Computed properties of Hf2Nb2N3 (R3m)

This crystal was modelled from Hf2Zr2N3 (R3m; itself made from Hf4N3 by substitution) by replacing Zr by Nb.

How was it computed?
The geometry is from PBEsol (VASP, 520 eV cutoff) under symmetry constraints. Single-point runs followed with r2SCAN (VASP). Values from the machine-learned potential PET-OMat-S follow a separate relaxation.

Computing times, on virtual CPUs of a shared server
Method | k-points | Work | Runs | Total CPU time
PBEsol (VASP) | 13×13×13 | 5 cells of 7 atoms, relaxed | 30 | 3.5 h
r2SCAN (VASP) | 13×13×13 | 5 cells of 7 atoms, fixed geometry | 11 | 3.8 h
PET-OMat-S | n/a | 5 cells of 7 atoms, relaxed, some with phonons and elastic constants | 220 | 1.9 min
This crystal was computed as one of a series. A total includes any relaxation, mostly from another method's geometry, and further runs for band edges, spin states, other properties or references, whose cells and meshes can differ.

The density of states is a broadened average over interpolated bands, and can be 20% or more from the value at the Fermi level itself.

Where are the atoms?
The crystal is trigonal (R3m). Its primitive cell in JSON:
{"lattice_angstrom": [[-3.1065, 0.0, 0.0], [-1.5532, 2.6903, 0.0], [1.5532, -0.8968, -10.354]], "species": ["N", "N", "N", "Nb", "Nb", "Hf", "Hf"], "fractional": [[0.4998, 0.4998, 0.4994], [0.0004, 0.0004, 0.0011], [0.9158, 0.9158, 0.7475], [0.6246, 0.6246, 0.8739], [0.2051, 0.2051, 0.6154], [0.3763, 0.3763, 0.129], [0.7929, 0.7929, 0.3788]]}

What does the calculation predict?
Property | Method and value
Formation energy (eV/atom) | PBEsol gives −1.285, PET-OMat-S gives −1.098
Volume per atom (Å³) | PBEsol gives 12.36, PET-OMat-S gives 12.85
Bulk modulus (GPa) | PET-OMat-S gives 222
Density of states at E_F (states/eV per atom) | PBEsol gives 0.54, r2SCAN gives 0.44

It has no band gap in PBEsol, and the states at the Fermi level are mainly Hf d and Nb d.

What is known of its stability?
At 0 K, PET-OMat-S finds it unstable, with imaginary vibration in a supercell of 28 atoms (down to 117i cm⁻¹).